Relaxed structures from a DFT study of interstitial P in HfO2 (P21/c)

They can include metastable forms and reference structures, such as a clean host or a free molecule. Learned potentials proposed many of the starting structures, and made any amorphous part.

A periodic cell (Hf24O48P, charge +1), relaxed in r2SCAN:
73
Lattice="5.9776 -5.1817 -5.2301 5.9776 5.1817 -5.2301 3.3847 0 10.4407" pbc="T T T"
O 8.443 0.875 -7.035
Hf 10.165 -0.207 -6.755
Hf 7.252 -2.748 -6.303
O 9.019 -1.739 -6.069
O 10.83 1.278 -5.357
O 6.215 -1.256 -5.147
O 11.348 -1.209 -5.143
O 6.077 3.84 -5.105
O 8.061 1.728 -4.46
O 7.986 -3.301 -4.339
Hf 9.787 -2.351 -4.169
Hf 9.848 2.698 -4.137
Hf 6.721 -4.981 -3.703
Hf 6.923 0.209 -3.745
Hf 12.019 0.197 -3.718
O 8.658 -0.804 -3.47
O 5.353 1.355 -2.774
O 5.23 -3.815 -2.717
O 10.437 1.312 -2.739
O 10.911 -1.354 -2.524
O 5.879 -1.344 -2.546
O 5.754 3.869 -2.504
O 7.589 -4.36 -1.849
O 2.531 0.869 -1.794
O 7.626 0.865 -1.831
O 12.728 0.861 -1.82
Hf 4.437 -0.117 -1.591
Hf 9.337 -0.225 -1.542
Hf 14.425 -0.233 -1.535
Hf 6.47 -2.824 -1.123
Hf 6.514 2.431 -1.123
O 8.182 -1.75 -0.85
O 2.915 -1.675 -0.812
O 8.218 3.48 -0.837
O 5.032 1.36 -0.17
O 9.988 1.255 -0.143
P 2.583 -0.144 -0.049
O 5.374 -1.275 0.057
O 10.466 -1.263 0.097
O 7.181 -3.467 0.778
O 7.241 1.738 0.789
O 12.273 1.742 0.797
Hf 8.905 -2.388 1.063
Hf 8.926 2.811 1.064
Hf 6.027 0.234 1.465
Hf 11.109 0.218 1.494
O 2.583 -0.93 1.742
O 7.715 -0.882 1.762
O 12.82 -0.856 1.783
O 7.75 4.317 1.787
O 4.414 1.312 2.43
O 9.575 -3.858 2.493
O 9.522 1.322 2.469
O 4.906 -1.351 2.682
O 10.019 -1.333 2.702
O 10.042 3.833 2.728
O 6.716 0.854 3.376
Hf 3.377 -0.189 3.672
Hf 8.428 -0.23 3.657
Hf 5.578 -2.811 4.126
Hf 10.569 2.305 4.105
Hf 5.553 2.364 4.105
O 7.283 -1.725 4.401
O 7.24 3.441 4.386
O 9.068 -3.924 5.103
O 3.979 1.244 5.081
O 9.083 1.212 5.082
O 4.529 -1.245 5.32
O 6.274 1.698 6.013
Hf 8.018 -2.36 6.296
Hf 7.965 2.792 6.298
Hf 5.138 0.187 6.734
O 6.898 -0.846 7.048

A periodic cell (Hf24O48P, charge +1), relaxed in r2SCAN:
73
Lattice="5.9776 -5.1817 -5.2301 5.9776 5.1817 -5.2301 3.3847 0 10.4407" pbc="T T T"
O 8.439 0.846 -7.017
Hf 10.16 -0.207 -6.735
Hf 7.242 -2.726 -6.318
Hf 7.249 2.34 -6.313
O 9.019 -1.735 -6.038
O 10.849 1.271 -5.34
O 6.239 -1.273 -5.126
O 11.365 -1.211 -5.125
O 6.078 3.832 -5.085
O 8.11 -3.449 -4.409
O 8.064 1.731 -4.427
Hf 9.849 -2.335 -4.153
Hf 9.834 2.737 -4.156
Hf 6.687 -5.037 -3.665
Hf 6.921 0.206 -3.73
Hf 12.027 0.216 -3.701
O 8.643 -0.856 -3.449
O 5.353 1.332 -2.754
O 5.227 -3.826 -2.703
O 10.439 1.324 -2.736
O 5.881 -1.363 -2.535
O 10.93 -1.34 -2.511
O 5.75 3.842 -2.481
O 7.592 -4.346 -1.847
O 2.537 0.891 -1.764
O 7.638 0.859 -1.822
O 12.74 0.873 -1.803
Hf 4.417 -0.163 -1.566
Hf 9.351 -0.222 -1.534
Hf 14.432 -0.232 -1.511
Hf 6.472 -2.824 -1.106
Hf 6.524 2.408 -1.11
O 3.02 -1.759 -0.847
O 8.189 -1.746 -0.836
O 8.216 3.484 -0.819
O 5.028 1.346 -0.151
O 9.995 1.259 -0.133
P 2.559 0.024 -0.007
O 5.403 -1.262 0.08
O 10.473 -1.257 0.106
O 7.195 -3.462 0.792
O 7.245 1.738 0.803
O 12.28 1.746 0.81
Hf 8.91 -2.379 1.071
Hf 8.93 2.814 1.083
Hf 6.037 0.231 1.489
Hf 11.12 0.223 1.506
O 2.589 -0.897 1.775
O 7.73 -0.871 1.778
O 12.831 -0.86 1.796
O 7.759 4.322 1.81
O 9.582 -3.84 2.509
O 4.433 1.33 2.456
O 9.542 1.343 2.486
O 4.913 -1.338 2.695
O 10.028 -1.32 2.708
O 10.058 3.856 2.749
O 6.732 0.863 3.397
Hf 3.376 -0.187 3.684
Hf 8.442 -0.211 3.675
Hf 5.581 -2.802 4.132
Hf 5.559 2.368 4.124
O 7.299 -1.719 4.413
O 7.245 3.443 4.403
O 9.095 -3.919 5.126
O 3.982 1.245 5.099
O 9.106 1.211 5.1
O 4.531 -1.245 5.336
O 6.272 1.698 6.029
Hf 8.019 -2.36 6.312
Hf 7.968 2.769 6.314
Hf 5.135 0.183 6.748
O 6.899 -0.834 7.049

A periodic cell (Hf24O48P, charge +4, atomic moments summing to 0.8 μB), relaxed in r2SCAN:
73
Lattice="5.9776 -5.1817 -5.2301 5.9776 5.1817 -5.2301 3.3847 0 10.4407" pbc="T T T"
O 8.594 1.063 -7.172
Hf 10.289 -0.279 -6.742
Hf 7.456 -2.821 -6.452
Hf 7.183 2.436 -6.253
O 9.016 -1.668 -6.053
O 10.844 1.277 -5.377
O 6.086 -1.341 -5.194
O 6.214 4.036 -5.168
O 11.331 -1.247 -5.131
O 7.994 -3.471 -4.536
O 8.02 1.732 -4.467
Hf 9.786 2.799 -4.175
Hf 9.742 -2.37 -4.139
Hf 6.854 0.231 -3.663
Hf 11.963 0.225 -3.735
O 8.505 -0.911 -3.432
Hf 3.797 -2.634 -2.803
O 10.364 1.34 -2.765
O 5.335 -3.93 -2.694
O 5.294 1.356 -2.733
O 10.866 -1.321 -2.546
O 5.813 3.838 -2.512
O 5.667 -1.368 -2.389
O 2.532 0.85 -1.862
O 7.659 -4.299 -1.835
O 12.669 0.844 -1.823
O 7.59 0.862 -1.841
Hf 14.388 -0.235 -1.656
Hf 9.314 -0.232 -1.562
Hf 4.307 -0.032 -1.488
Hf 11.423 2.34 -1.179
Hf 6.517 -2.797 -1.06
Hf 6.497 2.413 -1.085
O 3.103 -1.759 -1.004
O 8.183 -1.723 -0.813
O 8.204 3.466 -0.844
O 9.987 1.239 -0.137
O 4.889 1.34 -0.103
O 10.488 -1.26 0.063
O 5.315 -1.204 0.131
O 12.307 1.78 0.734
O 7.171 -3.424 0.827
O 7.207 1.743 0.795
Hf 8.913 2.828 1.034
Hf 8.911 -2.378 1.065
Hf 11.109 0.145 1.455
Hf 6.003 0.233 1.49
Hf 0.966 0.209 1.561
O 7.764 -0.808 1.736
O 7.721 4.334 1.749
O 2.635 -0.872 1.75
O 12.845 -0.848 1.787
O 9.577 -3.84 2.459
O 4.43 1.342 2.467
O 9.582 1.347 2.489
O 4.941 -1.353 2.693
O 10.089 -1.289 2.682
O 10.05 3.835 2.663
O 6.715 0.837 3.417
Hf 8.479 -0.049 3.522
Hf 3.403 -0.198 3.67
Hf 5.557 2.397 4.104
O 7.378 -1.834 4.206
O 7.327 3.42 4.352
O 8.973 -3.73 4.957
O 9.111 1.244 5.096
O 4.004 1.26 5.078
P 8.282 -2.38 5.32
O 4.535 -1.264 5.279
O 6.286 1.785 6.019
Hf 7.994 2.831 6.276
Hf 5.134 0.23 6.669
O 6.873 -0.801 6.926

A periodic cell (Hf48O96P, charge -3), relaxed in r2SCAN:
145
Lattice="-4.249 10.3634 -5.2171 -4.249 -10.3634 -5.2171 -6.8419 0 10.4537" pbc="T T T"
Hf -7.596 0.209 -8.945
O -8.673 -1.335 -7.709
O -6.864 -4.319 -7.027
O -6.851 0.864 -7.033
Hf -10.179 -0.156 -6.737
Hf -7.824 2.521 -6.39
Hf -8.008 -2.797 -6.301
O -6.301 -1.728 -6.041
O -6.376 3.74 -5.689
O -4.503 -9.129 -5.368
O -4.567 -3.98 -5.353
O -9.539 1.321 -5.373
O -4.501 1.33 -5.341
O -4.485 6.426 -5.322
O -9.062 -1.213 -5.097
O -7.217 1.729 -4.464
O -7.276 -3.435 -4.401
O -7.279 6.887 -4.429
Hf -5.589 -7.561 -4.135
Hf -5.53 -2.361 -4.135
Hf -10.65 -2.347 -4.114
Hf -5.533 2.863 -4.069
Hf -5.568 7.967 -4.139
Hf -3.446 -5.022 -3.67
Hf -8.457 -4.941 -3.687
Hf -3.333 0.236 -3.695
Hf -8.419 0.283 -3.732
Hf -8.458 5.396 -3.667
Hf -3.353 5.41 -3.717
O -6.783 -6.05 -3.421
O -11.843 -0.869 -3.412
O -6.726 -0.861 -3.419
O -6.783 4.272 -3.263
O -4.878 -9.015 -2.785
O -10.017 -3.831 -2.703
O -4.998 -3.804 -2.686
O -10.013 1.343 -2.741
O -4.898 1.341 -2.695
O -4.915 6.517 -2.723
O -4.57 -6.476 -2.474
O -9.527 -1.315 -2.476
O -4.422 -1.304 -2.49
O -9.54 3.86 -2.479
O -4.421 3.865 -2.463
O -7.741 -4.297 -1.794
O -2.657 -4.333 -1.819
O -12.844 0.802 -1.837
O -7.682 0.913 -1.834
O -2.601 0.881 -1.8
O -7.663 6.106 -1.805
Hf -6.039 -5.377 -1.489
Hf -11.101 -0.205 -1.522
Hf -6.005 -0.208 -1.526
Hf -6.001 4.969 -1.481
Hf -8.899 -2.789 -1.07
Hf -3.79 -2.81 -1.107
Hf -8.915 2.401 -1.06
Hf -3.786 2.365 -1.075
Hf -8.811 7.599 -1.087
O -12.194 3.25 -0.96
O -7.206 -6.878 -0.78
O -12.245 -1.716 -0.78
O -7.177 -1.7 -0.795
O -2.057 -1.738 -0.827
O -7.167 3.467 -0.751
O -2.084 3.462 -0.811
O -7.115 8.716 -0.773
O -10.209 6.481 -0.176
O -10.443 -3.923 -0.09
O -5.354 -3.905 -0.11
O -10.425 1.218 -0.107
O -5.346 1.254 -0.101
O -5.321 6.462 -0.1
O -9.968 -6.439 0.134
O -4.874 -6.4 0.129
O -9.951 -1.271 0.15
O -4.854 -1.255 0.122
O -9.855 3.86 0.123
O -4.862 3.935 0.138
O -13.226 1.575 0.685
O -8.138 -8.657 0.805
O -13.244 -3.463 0.836
O -8.128 -3.459 0.799
O -8.109 1.683 0.822
O -3.043 1.714 0.801
O -8.058 6.906 0.839
Hf -6.421 -7.535 1.091
Hf -11.53 -2.371 1.118
Hf -6.416 -2.379 1.097
Hf -11.644 2.839 1.1
Hf -6.434 2.816 1.113
Hf -9.309 -4.951 1.542
Hf -9.316 0.226 1.538
Hf -4.205 0.211 1.539
Hf -9.351 5.4 1.532
O -7.601 -6.025 1.81
O -12.722 -0.892 1.832
O -7.599 -0.889 1.836
O -2.483 -0.87 1.802
O -7.603 4.311 1.829
O -13.166 3.454 2.439
O -10.919 -3.85 2.512
O -5.754 -3.834 2.482
O -10.869 1.328 2.505
O -5.77 1.327 2.516
O -10.738 6.647 2.626
O -10.404 -6.504 2.735
O -5.268 -1.313 2.728
O -5.288 3.845 2.737
O -10.408 -1.336 2.75
O -10.372 3.842 2.774
O -10.397 9.079 2.76
O -8.597 -4.253 3.387
O -3.429 0.902 3.402
O -8.577 0.844 3.454
O -8.527 6.056 3.454
Hf -12.029 4.936 3.586
Hf -11.989 -5.417 3.697
Hf -11.976 -0.181 3.703
Hf -6.864 -0.249 3.723
Hf -6.86 4.971 3.705
Hf -6.898 -5.387 3.779
Hf -9.74 -8.035 4.097
Hf -9.762 2.388 4.149
Hf -9.809 -2.792 4.183
Hf -4.642 2.365 4.151
Hf -9.732 7.574 4.169
O -8.036 -1.792 4.419
O -8.014 3.445 4.419
O -6.212 1.25 5.107
O -10.864 -6.498 5.348
O -5.746 -1.268 5.337
O -10.916 -1.137 5.305
O -10.79 3.909 5.376
O -10.841 9.088 5.358
O -9.007 1.734 6.045
P -7.965 -5.038 6.122
O -9.48 -3.02 6.211
Hf -7.407 -2.476 6.313
Hf -7.287 2.817 6.308
Hf -5.092 0.175 6.736
O -8.436 -0.799 7.018
O -8.471 4.311 7.023
O -6.633 1.356 7.705
Hf -7.724 -0.229 8.911

A periodic cell (Hf48O96P, charge -1), relaxed in r2SCAN:
145
Lattice="-4.249 10.3634 -5.2171 -4.249 -10.3634 -5.2171 -6.8419 0 10.4537" pbc="T T T"
Hf -7.601 0.219 -8.916
O -8.693 -1.332 -7.704
O -6.867 -4.314 -7.015
O -6.846 0.913 -7.044
Hf -10.256 -0.215 -6.734
Hf -8.034 -2.803 -6.3
Hf -8.025 2.401 -6.295
O -6.334 -1.702 -6.029
O -6.345 3.522 -5.95
O -4.502 -9.102 -5.327
O -4.522 -3.932 -5.331
O -9.598 1.265 -5.338
O -4.5 1.301 -5.348
O -4.502 6.434 -5.322
O -9.129 -1.255 -5.099
O -7.297 -3.444 -4.404
O -7.29 1.723 -4.414
O -7.297 6.907 -4.418
Hf -5.58 -7.551 -4.13
Hf -10.706 -2.395 -4.135
Hf -5.573 -2.347 -4.138
Hf -5.576 2.837 -4.13
Hf -5.578 7.982 -4.136
Hf -8.472 -4.955 -3.687
Hf -3.454 -4.941 -3.696
Hf -8.466 0.217 -3.699
Hf -3.374 0.256 -3.697
Hf -8.48 5.398 -3.675
Hf -3.358 5.406 -3.7
O -6.76 -6.038 -3.413
O -11.857 -0.88 -3.43
O -6.746 -0.867 -3.415
O -6.758 4.323 -3.389
O -4.914 -9.016 -2.725
O -10.042 -3.846 -2.715
O -4.972 -3.805 -2.699
O -10.028 1.328 -2.731
O -4.932 1.35 -2.721
O -4.927 6.525 -2.72
O -4.492 -6.491 -2.482
O -9.547 -1.342 -2.491
O -4.424 -1.312 -2.499
O -9.544 3.843 -2.51
O -4.438 3.86 -2.488
O -7.741 -4.314 -1.789
O -2.633 -4.348 -1.824
O -12.858 0.784 -1.82
O -7.708 0.848 -1.814
O -2.633 0.886 -1.785
O -7.726 6.051 -1.791
Hf -6.029 -5.391 -1.503
Hf -11.114 -0.237 -1.537
Hf -6.001 -0.219 -1.518
Hf -6.007 4.971 -1.515
Hf -8.901 -2.804 -1.068
Hf -3.778 -2.806 -1.095
Hf -8.868 2.379 -1.108
Hf -3.802 2.388 -1.073
Hf -8.911 7.539 -1.056
O -12.165 3.182 -1.005
O -7.189 -6.901 -0.795
O -12.256 -1.733 -0.791
O -7.171 -1.727 -0.795
O -2.055 -1.731 -0.835
O -7.135 3.428 -0.821
O -2.077 3.465 -0.802
O -7.188 8.636 -0.807
O -10.462 -3.929 -0.097
O -5.355 -3.923 -0.1
O -10.405 1.188 -0.126
O -5.347 1.248 -0.106
O -5.354 6.441 -0.112
O -9.979 -6.432 0.131
O -4.88 -6.43 0.121
O -9.96 -1.282 0.139
O -4.858 -1.265 0.12
O -9.821 3.84 0.074
O -4.869 3.934 0.129
O -13.207 1.577 0.703
O -8.158 -8.63 0.823
O -13.268 -3.453 0.84
O -8.15 -3.454 0.822
O -8.125 1.69 0.804
O -3.05 1.731 0.82
O -8.169 6.878 0.816
Hf -11.464 2.659 0.992
P -12.195 5.061 1.037
Hf -6.444 -7.542 1.104
Hf -11.541 -2.378 1.114
Hf -6.424 -2.39 1.101
Hf -6.448 2.816 1.1
Hf -9.334 -4.952 1.544
Hf -9.288 0.187 1.536
Hf -4.22 0.217 1.532
Hf -9.41 5.375 1.565
O -7.612 -6.02 1.803
O -12.734 -0.891 1.836
O -7.586 -0.883 1.823
O -2.494 -0.86 1.796
O -7.632 4.305 1.815
O -12.975 3.8 1.978
O -5.793 -3.856 2.525
O -10.913 -3.843 2.514
O -10.86 1.307 2.491
O -5.782 1.336 2.504
O -10.785 6.72 2.615
O -10.406 -6.501 2.74
O -10.408 -1.332 2.745
O -5.285 -1.34 2.741
O -5.302 3.847 2.733
O -10.39 3.823 2.772
O -8.607 -4.296 3.444
O -8.57 0.861 3.436
O -3.477 0.871 3.426
O -8.585 6.039 3.452
Hf -6.921 -5.451 3.748
Hf -11.983 -5.4 3.708
Hf -11.989 -0.197 3.699
Hf -6.851 -0.215 3.711
Hf -11.982 4.98 3.68
Hf -6.882 4.971 3.697
Hf -9.748 -8.03 4.109
Hf -4.655 2.381 4.146
Hf -9.765 -2.766 4.176
Hf -9.752 2.375 4.15
Hf -9.746 7.595 4.176
O -8.03 -1.72 4.418
O -8.03 3.452 4.426
O -6.248 -3.896 5.135
O -6.219 1.262 5.117
O -10.848 -6.453 5.341
O -10.907 -1.173 5.321
O -5.747 -1.252 5.357
O -10.839 3.935 5.353
O -10.854 9.111 5.364
O -9.034 1.758 6.054
O -9.268 -3.067 6.161
Hf -7.298 2.826 6.317
Hf -7.352 -2.291 6.369
Hf -5.085 0.213 6.749
O -8.437 -0.723 7.021
O -8.475 4.324 7.036
O -6.648 1.373 7.732
O -6.175 -1.243 7.98
Hf -7.743 -0.181 8.943

A periodic cell (Hf48O96P, charge +1), relaxed in r2SCAN:
145
Lattice="-4.249 10.3634 -5.2171 -4.249 -10.3634 -5.2171 -6.8419 0 10.4537" pbc="T T T"
Hf -7.892 0.132 -8.84
O -8.752 -1.351 -7.661
O -6.914 0.847 -7.054
O -6.875 -4.319 -7.006
Hf -10.322 -0.218 -6.679
Hf -8.045 -2.815 -6.274
Hf -8.044 2.372 -6.291
O -6.316 -1.715 -6.066
O -6.322 3.454 -6.014
O -4.505 -9.087 -5.291
O -4.489 -3.925 -5.34
O -9.608 1.25 -5.313
O -4.499 1.251 -5.338
O -4.504 6.395 -5.308
O -9.132 -1.26 -5.081
O -4.18 9.011 -5.054
O -7.291 -3.45 -4.408
O -7.284 1.715 -4.418
O -7.345 6.864 -4.423
Hf -5.606 -7.534 -4.119
Hf -10.693 -2.363 -4.09
Hf -5.569 -2.375 -4.138
Hf -5.58 2.815 -4.119
Hf -5.668 7.93 -4.109
Hf -8.478 -4.955 -3.679
Hf -3.345 -4.966 -3.685
Hf -8.45 0.21 -3.697
Hf -3.353 0.212 -3.678
Hf -8.496 5.373 -3.673
Hf -3.366 5.393 -3.686
O -6.758 -6.034 -3.408
O -6.734 -0.869 -3.423
O -11.855 -0.845 -3.378
O -6.763 4.304 -3.393
O -5.033 -8.998 -2.682
O -10.047 -3.846 -2.695
O -4.925 -3.85 -2.731
O -10.003 1.331 -2.725
O -4.915 1.338 -2.722
O -4.932 6.511 -2.704
O -4.437 -6.517 -2.49
O -9.509 -1.344 -2.486
O -4.442 -1.34 -2.495
O -9.558 3.844 -2.476
O -4.439 3.853 -2.485
O -12.772 1.024 -1.854
O -7.724 -4.312 -1.795
O -2.616 -4.324 -1.802
O -7.697 0.873 -1.807
O -2.614 0.872 -1.789
O -7.729 6.059 -1.788
Hf -6.014 -5.406 -1.514
Hf -11.038 -0.171 -1.523
Hf -5.996 -0.22 -1.518
Hf -6.002 4.979 -1.508
Hf -8.879 -2.803 -1.081
Hf -3.821 -2.825 -1.094
Hf -8.834 2.392 -1.094
Hf -3.793 2.378 -1.077
Hf -8.916 7.55 -1.062
O -12.23 -1.888 -0.869
O -7.189 -6.904 -0.793
O -7.172 -1.722 -0.798
O -2.138 -1.734 -0.807
O -7.148 3.479 -0.777
O -2.065 3.462 -0.802
O -7.21 8.641 -0.762
O -10.457 -3.936 -0.087
O -5.39 -3.942 -0.109
O -5.35 1.256 -0.11
O -10.335 1.35 -0.121
O -5.366 6.445 -0.089
O -10.48 6.456 -0.09
O -4.876 -6.452 0.128
O -9.989 -6.441 0.139
O -9.949 -1.253 0.123
O -4.877 -1.262 0.13
O -4.847 3.936 0.129
O -9.941 3.979 0.129
P -12.782 0.112 0.223
O -8.152 -8.654 0.797
O -8.156 -3.463 0.818
O -8.104 1.725 0.83
O -3.058 1.727 0.82
O -8.162 6.92 0.844
O -13.285 -3.42 0.872
O -13.12 1.667 0.854
Hf -6.443 -7.57 1.095
Hf -11.48 -2.474 1.063
Hf -6.437 -2.379 1.1
Hf -6.415 2.818 1.109
Hf -11.428 2.892 1.116
Hf -9.304 -4.977 1.541
Hf -9.301 0.231 1.525
Hf -4.233 0.217 1.533
Hf -9.309 5.429 1.558
O -12.726 -0.786 1.733
O -7.617 -6.071 1.834
O -7.615 -0.879 1.825
O -2.52 -0.873 1.829
O -12.719 4.292 1.834
O -7.602 4.325 1.824
O -10.89 -3.87 2.505
O -5.798 -3.854 2.511
O -10.893 1.341 2.496
O -5.794 1.336 2.513
O -10.904 6.531 2.527
O -10.423 -6.507 2.742
O -10.475 -1.344 2.723
O -5.31 -1.342 2.748
O -10.396 3.857 2.748
O -5.297 3.852 2.742
O -10.403 9.054 2.797
O -8.588 -4.302 3.427
O -8.597 0.857 3.432
O -3.511 0.858 3.436
O -8.622 6.001 3.472
Hf -12.007 -5.384 3.715
Hf -6.873 -5.389 3.717
Hf -11.984 -0.18 3.736
Hf -6.872 -0.218 3.717
Hf -11.994 4.956 3.728
Hf -6.875 4.955 3.709
Hf -9.812 -7.911 4.121
Hf -9.765 -2.8 4.151
Hf -9.756 2.369 4.159
Hf -4.662 2.376 4.151
Hf -9.784 7.536 4.167
O -8.058 -1.711 4.442
O -8.038 3.439 4.427
O -8.062 -6.866 4.478
O -6.229 1.255 5.132
O -10.851 -1.248 5.349
O -10.838 -6.445 5.359
O -5.744 -1.251 5.37
O -10.845 3.904 5.358
O -9.024 -3.459 6.043
O -9.027 1.714 6.045
Hf -7.308 -2.37 6.332
Hf -7.313 2.802 6.318
Hf -5.085 0.227 6.763
O -8.477 4.322 7.035
O -8.474 -0.87 7.065
O -6.654 1.346 7.756
Hf -7.764 -0.239 8.963

A periodic cell (Hf48O96P, charge +3), relaxed in r2SCAN:
145
Lattice="-4.249 10.3634 -5.2171 -4.249 -10.3634 -5.2171 -6.8419 0 10.4537" pbc="T T T"
Hf -7.577 0.231 -8.886
O -8.681 -1.332 -7.687
O -6.88 -4.322 -7.015
O -6.855 0.873 -7.002
Hf -10.22 -0.191 -6.754
Hf -8.032 -2.799 -6.288
Hf -8.043 2.367 -6.287
O -6.306 -1.723 -6.013
O -6.351 3.482 -6.005
O -4.464 -9.047 -5.292
O -4.541 -3.947 -5.348
O -9.61 1.251 -5.324
O -4.498 1.262 -5.335
O -4.477 6.435 -5.326
O -9.124 -1.257 -5.081
O -7.283 6.894 -4.47
O -7.296 -3.451 -4.391
O -7.302 1.718 -4.403
Hf -5.591 -7.552 -4.119
Hf -10.681 -2.381 -4.123
Hf -5.585 -2.372 -4.128
Hf -5.584 2.793 -4.123
Hf -5.538 7.967 -4.127
Hf -8.471 -4.957 -3.685
Hf -3.418 -5.043 -3.705
Hf -8.469 0.21 -3.686
Hf -3.39 0.252 -3.69
Hf -8.449 5.359 -3.73
Hf -3.349 5.402 -3.686
O -6.747 -6.039 -3.405
O -11.922 -0.925 -3.389
O -6.744 -0.859 -3.408
O -6.733 4.295 -3.417
O -4.92 -9.02 -2.711
O -4.906 -3.867 -2.692
O -10.041 -3.845 -2.718
O -10.045 1.322 -2.717
O -4.948 1.343 -2.706
O -4.922 6.526 -2.727
O -4.433 -6.507 -2.484
O -9.57 -1.336 -2.487
O -4.434 -1.348 -2.501
O -9.548 3.833 -2.508
O -4.422 3.848 -2.497
O -2.475 -4.152 -1.915
O -7.658 6.031 -1.872
O -7.745 -4.325 -1.779
O -12.848 0.868 -1.795
O -7.739 0.872 -1.78
O -2.648 0.881 -1.759
Hf -6.042 -5.414 -1.517
Hf -11.102 -0.201 -1.515
Hf -6.023 -0.203 -1.524
Hf -5.959 4.95 -1.528
Hf -8.72 7.543 -1.233
Hf -8.901 -2.802 -1.074
Hf -8.886 2.392 -1.08
Hf -3.804 2.389 -1.069
Hf -3.907 -2.799 -1.04
O -1.986 -1.797 -0.99
O -7.184 -6.933 -0.791
O -12.281 -1.688 -0.759
O -7.167 -1.741 -0.814
O -7.175 3.478 -0.795
O -2.073 3.453 -0.795
O -7.13 8.651 -0.834
O -10.461 -3.922 -0.088
O -5.38 -3.945 -0.116
O -10.462 1.296 -0.113
O -5.36 1.251 -0.095
O -5.357 6.437 -0.111
O -4.88 -6.452 0.108
O -9.975 -6.447 0.132
O -4.853 -1.268 0.095
O -9.976 -1.231 0.122
O -4.862 3.93 0.121
O -9.998 4.059 0.112
O -8.178 6.885 0.715
O -8.167 -8.676 0.837
O -8.167 -3.446 0.838
O -13.243 1.735 0.824
O -3.042 1.735 0.822
O -8.173 1.768 0.833
O -13.26 -3.439 0.854
Hf -6.438 -7.586 1.093
Hf -11.533 -2.354 1.113
Hf -6.459 -2.375 1.086
Hf -11.539 2.827 1.097
Hf -6.432 2.824 1.078
Hf -9.349 -4.967 1.534
Hf -9.347 0.238 1.51
Hf -4.185 0.213 1.507
Hf -9.257 5.402 1.58
O -2.479 -0.876 1.744
O -7.623 -6.06 1.803
O -12.708 -0.858 1.835
O -7.593 -0.814 1.755
O -12.734 4.312 1.841
O -7.598 4.32 1.833
O -5.739 -3.863 2.451
O -10.917 -3.845 2.519
O -10.889 1.335 2.507
O -5.781 1.346 2.495
O -10.856 6.41 2.601
O -10.417 -6.511 2.738
O -10.389 -1.342 2.742
O -5.278 -1.331 2.683
O -10.395 3.821 2.748
O -5.292 3.835 2.735
O -10.518 9.017 2.874
O -8.61 -4.317 3.443
O -8.593 0.833 3.439
O -3.479 0.848 3.408
O -8.526 6.085 3.431
Hf -6.889 -5.414 3.628
Hf -6.823 -0.081 3.567
Hf -12.018 -5.419 3.703
Hf -11.981 -0.209 3.718
Hf -6.829 4.956 3.724
Hf -11.923 4.869 3.753
Hf -9.869 -2.845 4.119
Hf -9.738 -7.954 4.16
Hf -9.749 2.359 4.159
Hf -4.633 2.365 4.16
Hf -9.692 7.571 4.204
O -7.895 -1.851 4.277
O -8.025 -6.899 4.415
O -8.029 3.447 4.418
O -6.273 -3.736 4.948
O -6.209 1.213 5.129
O -5.749 -1.325 5.239
O -10.851 -6.444 5.342
O -10.832 -1.259 5.339
P -6.957 -2.37 5.441
O -10.84 3.909 5.351
O -10.885 9.147 5.41
O -9.172 -3.431 6.046
O -9.036 1.75 6.054
Hf -7.311 2.815 6.314
Hf -5.099 0.207 6.816
O -8.475 4.32 7.025
O -8.524 -0.749 7.05
Hf -8.143 -2.64 7.579
O -6.662 1.349 7.756
Hf -7.714 -0.049 8.996
